Relaxed structures: La4AsPTe2

Biaxial strain was applied to La4AsPTe2 in the (001) plane. Positive strain is tensile. Indices refer to the conventional cell of the ordered crystal (Pmm2). The atoms and the rest of the lattice relaxed, so that the only stress is the imposed one.

La4AsPTe2 (Pmm2), -1% biaxial strain in the (001) plane, relaxed in r2SCAN:
{"group": "Pmm2", "cell": {"a": 4.352, "b": 6.257, "c": 9.147}, "sites": [["As", "1c", 0.5, 0, 0.8778], ["La", "1a", 0, 0, 0.1086], ["La", "1a", 0, 0, 0.6532], ["La", "1d", 0.5, 0.5, 0.3395], ["La", "1d", 0.5, 0.5, 0.8987], ["P", "1b", 0, 0.5, 0.1222], ["Te", "1b", 0, 0.5, 0.6198], ["Te", "1c", 0.5, 0, 0.3802]]}

La4AsPTe2 (Pmm2), -1% biaxial strain in the (001) plane, relaxed in PBEsol:
{"group": "Pmm2", "cell": {"a": 4.289, "b": 6.16, "c": 9.003}, "sites": [["As", "1c", 0.5, 0, 0.8777], ["La", "1a", 0, 0, 0.1102], ["La", "1a", 0, 0, 0.6511], ["La", "1d", 0.5, 0.5, 0.3415], ["La", "1d", 0.5, 0.5, 0.8973], ["P", "1b", 0, 0.5, 0.1222], ["Te", "1b", 0, 0.5, 0.6196], ["Te", "1c", 0.5, 0, 0.3804]]}

La4AsPTe2 (Pmm2), -1% biaxial strain in the (001) plane, relaxed in HSE06:
{"group": "Pmm2", "cell": {"a": 4.332, "b": 6.225, "c": 9.114}, "sites": [["As", "1c", 0.5, 0, 0.8781], ["La", "1a", 0, 0, 0.1089], ["La", "1a", 0, 0, 0.6545], ["La", "1d", 0.5, 0.5, 0.338], ["La", "1d", 0.5, 0.5, 0.8987], ["P", "1b", 0, 0.5, 0.1221], ["Te", "1b", 0, 0.5, 0.6186], ["Te", "1c", 0.5, 0, 0.3811]]}

La4AsPTe2 (Pmm2), -2% biaxial strain in the (001) plane, relaxed in r2SCAN:
{"group": "Pmm2", "cell": {"a": 4.308, "b": 6.193, "c": 9.221}, "sites": [["As", "1c", 0.5, 0, 0.878], ["La", "1a", 0, 0, 0.1088], ["La", "1a", 0, 0, 0.6541], ["La", "1d", 0.5, 0.5, 0.3385], ["La", "1d", 0.5, 0.5, 0.8987], ["P", "1b", 0, 0.5, 0.1219], ["Te", "1b", 0, 0.5, 0.619], ["Te", "1c", 0.5, 0, 0.3809]]}

La4AsPTe2 (Pmm2), -2% biaxial strain in the (001) plane, relaxed in PBEsol:
{"group": "Pmm2", "cell": {"a": 4.246, "b": 6.098, "c": 9.078}, "sites": [["As", "1c", 0.5, 0, 0.878], ["La", "1a", 0, 0, 0.1105], ["La", "1a", 0, 0, 0.6521], ["La", "1d", 0.5, 0.5, 0.3404], ["La", "1d", 0.5, 0.5, 0.8972], ["P", "1b", 0, 0.5, 0.1218], ["Te", "1b", 0, 0.5, 0.6186], ["Te", "1c", 0.5, 0, 0.3814]]}

La4AsPTe2 (Pmm2), -2% biaxial strain in the (001) plane, relaxed in HSE06:
{"group": "Pmm2", "cell": {"a": 4.288, "b": 6.162, "c": 9.187}, "sites": [["As", "1c", 0.5, 0, 0.8784], ["La", "1a", 0, 0, 0.1091], ["La", "1a", 0, 0, 0.6555], ["La", "1d", 0.5, 0.5, 0.3369], ["La", "1d", 0.5, 0.5, 0.8986], ["P", "1b", 0, 0.5, 0.1217], ["Te", "1b", 0, 0.5, 0.6177], ["Te", "1c", 0.5, 0, 0.382]]}

La4AsPTe2 (Pmm2), -3% biaxial strain in the (001) plane, relaxed in r2SCAN:
{"group": "Pmm2", "cell": {"a": 4.264, "b": 6.13, "c": 9.298}, "sites": [["As", "1c", 0.5, 0, 0.8784], ["La", "1a", 0, 0, 0.109], ["La", "1a", 0, 0, 0.6552], ["La", "1d", 0.5, 0.5, 0.3373], ["La", "1d", 0.5, 0.5, 0.8987], ["P", "1b", 0, 0.5, 0.1215], ["Te", "1b", 0, 0.5, 0.618], ["Te", "1c", 0.5, 0, 0.3819]]}

La4AsPTe2 (Pmm2), -3% biaxial strain in the (001) plane, relaxed in PBEsol:
{"group": "Pmm2", "cell": {"a": 4.203, "b": 6.036, "c": 9.155}, "sites": [["As", "1c", 0.5, 0, 0.8785], ["La", "1a", 0, 0, 0.1107], ["La", "1a", 0, 0, 0.6533], ["La", "1d", 0.5, 0.5, 0.3391], ["La", "1d", 0.5, 0.5, 0.8971], ["P", "1b", 0, 0.5, 0.1213], ["Te", "1b", 0, 0.5, 0.6175], ["Te", "1c", 0.5, 0, 0.3825]]}

La4AsPTe2 (Pmm2), -3% biaxial strain in the (001) plane, relaxed in HSE06:
{"group": "Pmm2", "cell": {"a": 4.244, "b": 6.099, "c": 9.262}, "sites": [["As", "1c", 0.5, 0, 0.8788], ["La", "1a", 0, 0, 0.1093], ["La", "1a", 0, 0, 0.6565], ["La", "1d", 0.5, 0.5, 0.3358], ["La", "1d", 0.5, 0.5, 0.8986], ["P", "1b", 0, 0.5, 0.1212], ["Te", "1b", 0, 0.5, 0.6167], ["Te", "1c", 0.5, 0, 0.3831]]}

La4AsPTe2 (Pmm2), -3% biaxial strain in the (001) plane, other dimensions held, relaxed in r2SCAN:
{"group": "Pmm2", "cell": {"a": 4.264, "b": 6.13, "c": 9.075}, "sites": [["As", "1c", 0.5, 0, 0.878], ["La", "1a", 0, 0, 0.1099], ["La", "1a", 0, 0, 0.6526], ["La", "1d", 0.5, 0.5, 0.3402], ["La", "1d", 0.5, 0.5, 0.8973], ["P", "1b", 0, 0.5, 0.1219], ["Te", "1b", 0, 0.5, 0.6187], ["Te", "1c", 0.5, 0, 0.3813]]}

La4AsPTe2 (Pmm2), -3% biaxial strain in the (001) plane, other dimensions held, relaxed in PBEsol:
{"group": "Pmm2", "cell": {"a": 4.203, "b": 6.036, "c": 8.93}, "sites": [["As", "1c", 0.5, 0, 0.878], ["La", "1a", 0, 0, 0.1115], ["La", "1a", 0, 0, 0.6508], ["La", "1d", 0.5, 0.5, 0.342], ["La", "1d", 0.5, 0.5, 0.8958], ["P", "1b", 0, 0.5, 0.1218], ["Te", "1b", 0, 0.5, 0.6183], ["Te", "1c", 0.5, 0, 0.3818]]}

La4AsPTe2 (Pmm2), -3% biaxial strain in the (001) plane, other dimensions held, relaxed in HSE06:
{"group": "Pmm2", "cell": {"a": 4.244, "b": 6.099, "c": 9.044}, "sites": [["As", "1c", 0.5, 0, 0.8784], ["La", "1a", 0, 0, 0.1103], ["La", "1a", 0, 0, 0.6539], ["La", "1d", 0.5, 0.5, 0.3387], ["La", "1d", 0.5, 0.5, 0.8972], ["P", "1b", 0, 0.5, 0.1217], ["Te", "1b", 0, 0.5, 0.6174], ["Te", "1c", 0.5, 0, 0.3824]]}
